Relaxed structures: ZrC

In ZrC, every Zr atom was replaced by Ti, Hf or Ta. Each began in the structure of ZrC, and the atoms and the lattice relaxed within its symmetry.

ZrC (Fm-3m), relaxed in optB88-vdW (CP2K):
{"group": "Fm-3m", "cell": {"a": 4.703}, "sites": [["C", "4b", 0, 0, 0.5], ["Zr", "4a", 0, 0, 0]]}

HfC (Fm-3m), relaxed in optB88-vdW (CP2K):
{"group": "Fm-3m", "cell": {"a": 4.623}, "sites": [["C", "4b", 0, 0, 0.5], ["Hf", "4a", 0, 0, 0]]}

TaC (Fm-3m), relaxed in optB88-vdW (CP2K):
{"group": "Fm-3m", "cell": {"a": 4.464}, "sites": [["C", "4b", 0, 0, 0.5], ["Ta", "4a", 0, 0, 0]]}

TiC (Fm-3m), held on the lattice of ZrC, relaxed in PBE (Quantum ESPRESSO):
{"group": "Fm-3m", "cell": {"a": 4.708}, "sites": [["C", "4b", 0, 0, 0.5], ["Ti", "4a", 0, 0, 0]]}

TiC (Fm-3m), held on the lattice of ZrC, relaxed in r2SCAN (GPAW):
{"group": "Fm-3m", "cell": {"a": 4.708}, "sites": [["C", "4b", 0, 0, 0.5], ["Ti", "4a", 0, 0, 0]]}

TiC (Fm-3m), held on the lattice of ZrC, relaxed in optB88-vdW (CP2K):
{"group": "Fm-3m", "cell": {"a": 4.703}, "sites": [["C", "4b", 0, 0, 0.5], ["Ti", "4a", 0, 0, 0]]}
